Relaxed structures: PtGe

Films of PtGe with (100) faces were cut to different thicknesses. Each has the bulk's composition, and bare surfaces. The in-plane lattice was held at the bulk's, and all atoms relaxed.

The (100) surface of PtGe (Pnma), 11.6 Å film, relaxed in PBE (Quantum ESPRESSO):
16
Lattice="3.7519 0 0 0 6.1771 0 0 0 23.904" pbc="T T F"
Ge 2.814 5.581 6.542
Pt 0.938 4.198 7.524
Pt 2.814 1.8 7.693
Ge 0.938 0.458 8.556
Ge 2.814 3.714 9.339
Pt 2.814 1.231 10.544
Pt 0.938 5.09 10.529
Ge 0.938 2.636 11.496
Ge 2.814 5.724 12.408
Pt 2.814 2.002 13.375
Pt 0.938 4.32 13.36
Ge 0.938 0.625 14.565
Ge 2.814 3.546 15.348
Pt 0.938 4.888 16.211
Pt 2.814 1.11 16.38
Ge 0.938 2.493 17.362
